Relaxed structures: SbGaSe2Te

A uniaxial stress strained SbGaSe2Te along [001]. Positive strain is tensile. Indices refer to the conventional cell of the ordered crystal (Cm). The atoms and the rest of the lattice relaxed, so that the only stress is the imposed one.

SbGaSe2Te (Cm), +1.2% uniaxial strain along [001], relaxed in PBE+D3(BJ) (VASP):
{"group": "Cm", "cell": {"a": 18.65, "b": 3.934, "c": 6.998, "beta": 96.91}, "sites": [["Ga", "2a", 0.0984, 0, 0.6997], ["Ga", "2a", 0.4138, 0, 0.8019], ["Sb", "2a", 0.1001, 0.5, 0.1971], ["Sb", "2a", 0.4138, 0.5, 0.3048], ["Se", "2a", 0.0004, 0, 0.9699], ["Se", "2a", 0.01, 0.5, 0.5388], ["Se", "2a", 0.3352, 0, 0.0989], ["Se", "2a", 0.3403, 0.5, 0.6278], ["Te", "2a", 0.1845, 0.5, 0.8813], ["Te", "2a", 0.1909, 0, 0.409]]}

SbGaSe2Te (Cm), +2.4% uniaxial strain along [001], relaxed in PBE+D3(BJ) (VASP):
{"group": "Cm", "cell": {"a": 18.556, "b": 3.919, "c": 7.081, "beta": 97.0}, "sites": [["Ga", "2a", 0.0987, 0, 0.6974], ["Ga", "2a", 0.4139, 0, 0.8017], ["Sb", "2a", 0.1004, 0.5, 0.1963], ["Sb", "2a", 0.4134, 0.5, 0.3041], ["Se", "2a", 0.0107, 0.5, 0.5406], ["Se", "2a", 0.3346, 0, 0.0995], ["Se", "2a", 0.3402, 0.5, 0.6277], ["Se", "2a", 0.4994, 0.5, 0.9705], ["Te", "2a", 0.1846, 0.5, 0.8824], ["Te", "2a", 0.1914, 0, 0.4089]]}

SbGaSe2Te (Cm), +3.6% uniaxial strain along [001], relaxed in PBE+D3(BJ) (VASP) (doubtful):
{"group": "Cm", "cell": {"a": 18.47, "b": 3.905, "c": 7.163, "beta": 97.24}, "sites": [["Ga", "2a", 0.0999, 0, 0.6929], ["Ga", "2a", 0.4139, 0, 0.8003], ["Sb", "2a", 0.1003, 0.5, 0.1947], ["Sb", "2a", 0.4129, 0.5, 0.3022], ["Se", "2a", 0.0115, 0.5, 0.5438], ["Se", "2a", 0.3338, 0, 0.1004], ["Se", "2a", 0.34, 0.5, 0.628], ["Se", "2a", 0.498, 0.5, 0.9735], ["Te", "2a", 0.1848, 0.5, 0.8846], ["Te", "2a", 0.1921, 0, 0.4086]]}

SbGaSe2Te (Cm), +3.6% uniaxial strain along [001], other dimensions held, relaxed in PBE+D3(BJ) (VASP) (doubtful):
{"group": "Cm", "cell": {"a": 18.769, "b": 3.948, "c": 7.164, "beta": 97.14}, "sites": [["Ga", "2a", 0.0978, 0, 0.6959], ["Ga", "2a", 0.4155, 0, 0.7996], ["Sb", "2a", 0.0994, 0.5, 0.1948], ["Sb", "2a", 0.4137, 0.5, 0.3033], ["Se", "2a", 0.0109, 0.5, 0.543], ["Se", "2a", 0.3371, 0, 0.1006], ["Se", "2a", 0.3426, 0.5, 0.629], ["Se", "2a", 0.4992, 0.5, 0.972], ["Te", "2a", 0.1821, 0.5, 0.8824], ["Te", "2a", 0.1889, 0, 0.4085]]}
